Crystal record: TaNb5P6 (R3)

TaNb5P6 was derived from TaNb5N6 (R3; itself made from NbN by substitution) by replacing N by P.

Method
Structure relaxed by r2SCAN in the program VASP. Relaxed separately: PBEsol (VASP) and the machine-learned potential PET-OMat-S.

Computing times, on virtual CPUs of a shared Intel Xeon server
Method | k-points | One run
r2SCAN (VASP) | 6×6×6 | 4.8 min on 12 CPUs
PBEsol (VASP) | 6×6×6 | 3.9 min on 4 CPUs
LAK (VASP) | 6×6×6 | 8.3 min on 6 CPUs
PET-OMat-S | n/a | under 1 s on 1 CPU
One run is the wall time to compute the 12-atom cell from scratch, at fixed geometry with those k-points, plus any analysis of its bands, orbitals and charges, which differs between methods.

A machine-learned potential finds that this structure, once disturbed, distorts and gains at least 636 meV per atom. The formation energy's elemental references include orthorhombic P.

Properties
Property | Method and value
Formation energy (eV/atom) | r2SCAN gives −0.262, PBEsol gives −0.181, PET-OMat-S gives −0.125
Volume per atom (Å³) | r2SCAN gives 19.82, PBEsol gives 18.78, PET-OMat-S gives 19.56

It has no band gap in r2SCAN.

Stability
At 0 K, PET-OMat-S finds it unstable, with imaginary vibration at the zone centre (down to 83i cm⁻¹).

Structure
The crystal is trigonal, R3 (No. 146, hexagonal axes), with a = 6.038 Å, c = 22.602 Å. Its sites are P 3a (0, 0, 0.5483), 9b (0.3344, 0.0037, 0.0491), 3a (0, 0, 0.8820), 3a (0, 0, 0.2178); Nb 3a (0, 0, 0.6545), 9b (0.3306, 0.0003, 0.1558), 3a (0, 0, 0.9884); Ta 3a (0, 0, 0.3244). Ta has 4 P at 2.41 to 2.42 Å; Nb has 4 P at 2.40 to 2.44 Å.